Relaxed structures: Ta5Pt

Films of Ta5Pt with (110) faces were cut to different thicknesses. Each has the bulk's composition, and bare surfaces. Indices refer to the conventional cell of the ordered crystal (C2/m). On the cubic axes of the simpler crystal in which Ta and Pt aren't told apart, (110) is of the type {310}. The in-plane lattice was held at the bulk's, and all atoms relaxed.

The (110) surface of Ta5Pt (C2/m), 6.3 Å film, relaxed in r2SCAN:
12
Lattice="6.3991 -0.0082 0 -1.6415 5.1373 0 0 0 18.2966" pbc="T T F"
Ta 4.82 0.946 6.71
Ta 1.48 1.353 6.723
Pt 1.527 4.137 7.452
Ta 4.823 4.064 7.479
Ta -0.043 2.016 8.728
Ta 3.178 2.007 8.685
Ta -0.058 4.919 9.612
Ta 3.163 4.91 9.569
Pt 1.593 2.789 10.845
Ta 4.697 2.854 10.817
Ta 3.282 0.435 11.573
Ta -0.058 0.842 11.586

The (110) surface of Ta5Pt (C2/m), 6.3 Å film, relaxed in PBEsol:
12
Lattice="6.3604 -0.0001 0 -1.6252 5.1004 0 0 0 18.2966" pbc="T T F"
Ta 4.785 0.97 6.725
Ta 1.476 1.336 6.738
Ta 4.79 4.043 7.478
Pt 1.515 4.106 7.454
Ta -0.041 2.007 8.739
Ta 3.162 1.999 8.694
Ta -0.052 4.884 9.603
Ta 3.151 4.876 9.558
Pt 1.595 2.777 10.842
Ta 4.68 2.84 10.819
Ta 3.259 0.447 11.559
Ta -0.049 0.813 11.572

The (110) surface of Ta5Pt (C2/m), 9.5 Å film, relaxed in r2SCAN:
18
Lattice="6.3991 -0.0082 0 -1.6415 5.1373 0 0 0 21.468" pbc="T T F"
Ta 4.809 0.849 6.705
Ta 1.527 1.222 6.709
Ta 4.822 4.045 7.534
Pt 1.528 4.115 7.519
Ta -0.033 1.977 8.646
Ta 3.197 1.991 8.619
Ta 3.158 4.967 9.647
Ta -0.05 5.014 9.657
Pt 1.561 2.906 10.734
Ta 4.76 2.902 10.734
Ta -0.036 0.846 11.821
Ta 3.172 0.798 11.811
Ta -0.075 3.822 12.849
Ta 3.155 3.835 12.822
Pt 1.594 1.698 13.949
Ta 4.698 1.759 13.934
Ta 1.595 4.59 14.759
Ta 4.712 4.956 14.763

The (110) surface of Ta5Pt (C2/m), 9.5 Å film, relaxed in PBEsol:
18
Lattice="6.3604 -0.0001 0 -1.6252 5.1004 0 0 0 21.468" pbc="T T F"
Ta 4.78 0.875 6.721
Ta 1.517 1.208 6.731
Pt 1.522 4.088 7.534
Ta 4.789 4.031 7.552
Ta 3.179 1.983 8.629
Ta -0.034 1.977 8.659
Ta 3.145 4.94 9.651
Ta -0.046 4.988 9.662
Pt 1.555 2.889 10.734
Ta 4.735 2.888 10.734
Ta -0.034 0.837 11.818
Ta 3.157 0.789 11.806
Ta -0.069 3.794 12.839
Ta 3.144 3.8 12.809
Pt 1.588 1.689 13.934
Ta 4.682 1.746 13.916
Ta 1.593 4.569 14.737
Ta 4.69 4.902 14.747

The (110) surface of Ta5Pt (C2/m), 12.7 Å film, relaxed in r2SCAN:
24
Lattice="6.3991 -0.0082 0 -1.6415 5.1373 0 0 0 24.6394" pbc="T T F"
Ta 4.807 0.859 6.699
Ta 1.539 1.235 6.694
Ta 4.827 4.041 7.518
Pt 1.53 4.104 7.485
Ta -0.021 1.965 8.645
Ta 3.198 1.987 8.631
Ta 3.161 4.939 9.631
Ta -0.045 4.985 9.637
Pt 1.562 2.889 10.795
Ta 4.775 2.899 10.751
Ta -0.041 0.82 11.788
Ta 3.192 0.797 11.762
Ta -0.069 3.903 12.877
Ta 3.164 3.879 12.851
Pt 1.562 1.81 13.844
Ta 4.747 1.792 13.888
Ta 1.527 4.852 15.003
Ta 4.72 4.89 15.008
Ta -0.075 2.713 16.008
Ta 3.144 2.734 15.995
Ta 4.695 0.65 17.122
Pt 1.593 0.595 17.154
Ta 1.584 3.465 17.946
Ta 4.715 3.832 17.94

The (110) surface of Ta5Pt (C2/m), 12.7 Å film, relaxed in PBEsol:
24
Lattice="6.3604 -0.0001 0 -1.6252 5.1004 0 0 0 24.6394" pbc="T T F"
Ta 4.767 0.888 6.719
Ta 1.529 1.21 6.725
Ta 4.786 4.026 7.542
Pt 1.523 4.076 7.515
Ta 3.178 1.979 8.649
Ta -0.028 1.965 8.661
Ta 3.147 4.915 9.643
Ta -0.048 4.961 9.648
Pt 1.551 2.879 10.795
Ta 4.746 2.887 10.761
Ta -0.041 0.816 11.79
Ta 3.172 0.791 11.765
Ta 3.151 3.855 12.849
Ta -0.062 3.88 12.874
Pt 1.559 1.793 13.845
Ta 4.724 1.784 13.878
Ta 1.533 4.811 14.992
Ta 4.699 4.856 14.997
Ta -0.068 2.693 15.99
Ta 3.138 2.706 15.978
Pt 1.587 0.595 17.125
Ta 4.685 0.645 17.098
Ta 1.581 3.461 17.914
Ta 4.703 3.784 17.92
